Relaxed structures: Ge2As2Te5

In Ge2As2Te5, one As atom in 8 was replaced by Sb or Bi. All runs used one cell of 36 atoms, in which the atoms and the lattice relaxed.

Sb substituting for As in Ge2As2Te5 (P-3m1), 1 in 8, relaxed in r2SCAN+rVV10 (VASP):
{"group": "P3m1", "cell": {"a": 8.257, "c": 16.969}, "sites": [["As", "1a", 0, 0, 0.6783], ["As", "3d", 0.002, 0.501, 0.6873], ["As", "3d", 0.0041, 0.502, 0.3188], ["Ge", "1b", "1/3", "2/3", 0.8864], ["Ge", "1c", "2/3", "1/3", 0.0922], ["Ge", "3d", 0.1653, 0.3306, 0.1066], ["Ge", "3d", 0.3358, 0.1679, 0.8974], ["Sb", "1a", 0, 0, 0.3104], ["Te", "1a", 0, 0, 0.9996], ["Te", "1b", "1/3", "2/3", 0.2053], ["Te", "1b", "1/3", "2/3", 0.5966], ["Te", "1c", "2/3", "1/3", 0.4068], ["Te", "1c", "2/3", "1/3", 0.7959], ["Te", "3d", 0.0019, 0.501, 0.9983], ["Te", "3d", 0.1663, 0.3326, 0.7944], ["Te", "3d", 0.1731, 0.3462, 0.411], ["Te", "3d", 0.3355, 0.1678, 0.5941], ["Te", "3d", 0.3422, 0.1711, 0.2016]]}

Sb substituting for As in Ge2As2Te5 (P-3m1), 1 in 8, relaxed in rev-vdW-DF2 (VASP):
{"group": "P3m1", "cell": {"a": 8.32, "c": 16.769}, "sites": [["As", "1a", 0, 0, 0.6764], ["As", "3d", 0.001, 0.5005, 0.6814], ["As", "3d", 0.0029, 0.5014, 0.3225], ["Ge", "1b", "1/3", "2/3", 0.8884], ["Ge", "1c", "2/3", "1/3", 0.0977], ["Ge", "3d", 0.1661, 0.3322, 0.1069], ["Ge", "3d", 0.3347, 0.1673, 0.8947], ["Sb", "1a", 0, 0, 0.3177], ["Te", "1a", 0, 0, 0.9999], ["Te", "1b", "1/3", "2/3", 0.2094], ["Te", "1b", "1/3", "2/3", 0.5893], ["Te", "1c", "2/3", "1/3", 0.4135], ["Te", "1c", "2/3", "1/3", 0.7916], ["Te", "3d", 0.0026, 0.5013, 0.9985], ["Te", "3d", 0.1661, 0.3323, 0.7905], ["Te", "3d", 0.1733, 0.3467, 0.4181], ["Te", "3d", 0.3345, 0.1673, 0.5869], ["Te", "3d", 0.3427, 0.1714, 0.2058]]}

Bi substituting for As in Ge2As2Te5 (P-3m1), 1 in 8, relaxed in r2SCAN+rVV10 (VASP):
{"group": "P3m1", "cell": {"a": 8.277, "c": 16.994}, "sites": [["As", "1a", 0, 0, 0.6773], ["As", "3d", 0.0025, 0.5012, 0.6881], ["As", "3d", 0.0062, 0.5031, 0.32], ["Bi", "1a", 0, 0, 0.3106], ["Ge", "1b", "1/3", "2/3", 0.8848], ["Ge", "1c", "2/3", "1/3", 0.0886], ["Ge", "3d", 0.1651, 0.3302, 0.1067], ["Ge", "3d", 0.3362, 0.1681, 0.8977], ["Te", "1a", 0, 0, 0.9995], ["Te", "1b", "1/3", "2/3", 0.2055], ["Te", "1b", "1/3", "2/3", 0.5983], ["Te", "1c", "2/3", "1/3", 0.4069], ["Te", "1c", "2/3", "1/3", 0.7961], ["Te", "3d", 0.0028, 0.5014, 0.9973], ["Te", "3d", 0.1663, 0.3325, 0.794], ["Te", "3d", 0.1764, 0.3528, 0.4128], ["Te", "3d", 0.3356, 0.1678, 0.5944], ["Te", "3d", 0.3458, 0.1729, 0.1999]]}

Bi substituting for As in Ge2As2Te5 (P-3m1), 1 in 8, relaxed in rev-vdW-DF2 (VASP):
{"group": "P3m1", "cell": {"a": 8.333, "c": 16.798}, "sites": [["As", "1a", 0, 0, 0.6744], ["As", "3d", 0.0014, 0.5007, 0.6827], ["As", "3d", 0.0047, 0.5024, 0.3239], ["Bi", "1a", 0, 0, 0.317], ["Ge", "1b", "1/3", "2/3", 0.8852], ["Ge", "1c", "2/3", "1/3", 0.0925], ["Ge", "3d", 0.1657, 0.3315, 0.1078], ["Ge", "3d", 0.3352, 0.1676, 0.8956], ["Te", "1a", 0, 0, 0.9997], ["Te", "1b", "1/3", "2/3", 0.2094], ["Te", "1b", "1/3", "2/3", 0.5913], ["Te", "1c", "2/3", "1/3", 0.4136], ["Te", "1c", "2/3", "1/3", 0.792], ["Te", "3d", 0.0039, 0.5019, 0.9974], ["Te", "3d", 0.1659, 0.3318, 0.79], ["Te", "3d", 0.1761, 0.3522, 0.4198], ["Te", "3d", 0.3353, 0.1677, 0.5871], ["Te", "3d", 0.3469, 0.1735, 0.2041]]}
